Relaxed structures: Sn2S3Se

One point defect at a time was put into Sn2S3Se: S vacancy (site 2 of 3); Se vacancy. The perfect cell has 24 atoms. Its lattice was held, and the atoms relaxed.

Sn2S3Se (Imm2), relaxed in PBE (VASP):
{"group": "Imm2", "cell": {"a": 7.497, "b": 7.614, "c": 10.657}, "sites": [["S", "4c", 0.2411, 0, 0.3724], ["S", "4d", 0, 0.2391, 0.1316], ["S", "4d", 0, 0.2621, 0.6214], ["Se", "4c", 0.242, 0, 0.872], ["Sn", "4c", 0.2485, 0, 0.1274], ["Sn", "4d", 0, 0.2469, 0.3753]]}

A neutral S vacancy (site 2 of 3) in Sn2S3Se (Imm2), 24-atom cell, relaxed in PBE (VASP):
23
Lattice="-7.4973 0 0 0 -7.6137 0 0 0 10.6567" pbc="T T T"
Sn -5.741 -7.597 0.963
S -7.494 -5.843 1.336
S -3.877 -5.819 1.302
S -3.858 -1.73 1.282
Sn -1.902 -7.579 1.402
S -0.002 -1.811 1.382
Se -1.853 -4.22 3.995
Se -5.475 -3.433 4.004
Sn -0.266 -2.171 3.96
S -1.822 -0.201 3.961
Sn -7.136 -5.96 4.16
S -0.084 -1.93 6.578
S -3.767 -5.579 6.741
Sn -5.64 -3.688 6.699
S -3.676 -1.974 6.734
Sn -1.852 -3.844 6.752
S -7.449 -5.504 6.901
Se -5.681 -7.604 9.04
Se -1.833 -7.555 9.334
Sn -3.764 -5.616 9.316
S -5.544 -3.717 9.314
Sn -3.698 -1.906 9.308
S -1.94 -3.783 9.387

A neutral Se vacancy in Sn2S3Se (Imm2), 24-atom cell, relaxed in PBE (VASP):
23
Lattice="-7.4973 0 0 0 -7.6137 0 0 0 10.6567" pbc="T T T"
S -0.106 -5.872 1.21
Sn -5.695 -7.543 1.306
S -3.761 -5.83 1.305
S -3.855 -1.816 1.285
S -7.439 -1.87 1.421
Sn -1.878 -0.129 1.364
Sn -0.38 -5.548 3.905
S -1.938 -0.409 3.933
S -5.79 -7.268 3.952
Se -5.598 -3.671 3.956
Sn -7.272 -1.629 4.014
Sn -5.571 -3.856 6.645
S -0.009 -2.011 6.607
S -3.608 -5.607 6.724
S -3.638 -2.085 6.727
S -7.473 -5.572 6.813
Sn -1.764 -3.834 7.078
Se -5.702 -7.606 9.207
S -5.544 -3.831 9.266
Se -1.844 -0.065 9.295
Sn -3.751 -5.726 9.367
Sn -3.815 -1.924 9.351
S -1.953 -3.8 9.544
